Relaxed structures: CoNi3Si8

One point defect at a time was put into CoNi3Si8: Co-on-Si antisite (next to 2 Co, 2 Ni and 6 Si); Co-on-Si antisite (next to 4 Ni). The perfect cell has 24 atoms. Its lattice was held, and the atoms relaxed.

CoNi3Si8 (Pmmm), relaxed in PBE (VASP):
{"group": "Pmmm", "cell": {"a": 3.828, "b": 5.401, "c": 7.656}, "sites": [["Co", "1h", 0.5, 0.5, 0.5], ["Ni", "1f", 0.5, 0.5, 0], ["Ni", "2q", 0, 0, 0.2484], ["Si", "2m", 0, 0.2512, 0], ["Si", "2n", 0, 0.2529, 0.5], ["Si", "4v", 0.5, 0.2519, 0.2535]]}

A neutral Co-on-Si antisite (next to 2 Co, 2 Ni and 6 Si) in CoNi3Si8 (Pmmm), 24-atom cell, spin-polarized, relaxed in PBE (VASP):
{"group": "Fmm2", "cell": {"a": 7.657, "b": 15.312, "c": 10.802}, "sites": [["Co", "4a", 0, 0, 0.8721], ["Co", "8d", 0.2407, 0, 0.5072], ["Ni", "8b", 0.25, 0.25, 0.4974], ["Ni", "8c", 0, 0.1225, 0.2486], ["Ni", "8c", 0, 0.1343, 0.7477], ["Si", "4a", 0, 0, 0.1144], ["Si", "4a", 0, 0, 0.379], ["Si", "4a", 0, 0, 0.6377], ["Si", "8c", 0, 0.2443, 0.3753], ["Si", "8c", 0, 0.2468, 0.122], ["Si", "16e", 0.2426, 0.1188, 0.8758], ["Si", "16e", 0.2491, 0.1245, 0.6243]]}

A neutral Co-on-Si antisite (next to 4 Ni) in CoNi3Si8 (Pmmm), 24-atom cell, relaxed in PBE (VASP):
{"group": "Fmm2", "cell": {"a": 7.657, "b": 15.312, "c": 10.802}, "sites": [["Co", "4a", 0, 0, 0.1256], ["Co", "8b", 0.25, 0.25, 0.246], ["Ni", "8c", 0, 0.1207, 0.4965], ["Ni", "8c", 0, 0.1344, 0.9978], ["Ni", "8d", 0.2323, 0, 0.7605], ["Si", "4a", 0, 0, 0.3584], ["Si", "4a", 0, 0, 0.6237], ["Si", "4a", 0, 0, 0.8977], ["Si", "8c", 0, 0.2431, 0.6256], ["Si", "8c", 0, 0.247, 0.3696], ["Si", "16e", 0.2399, 0.1201, 0.1266], ["Si", "16e", 0.2486, 0.1289, 0.874]]}
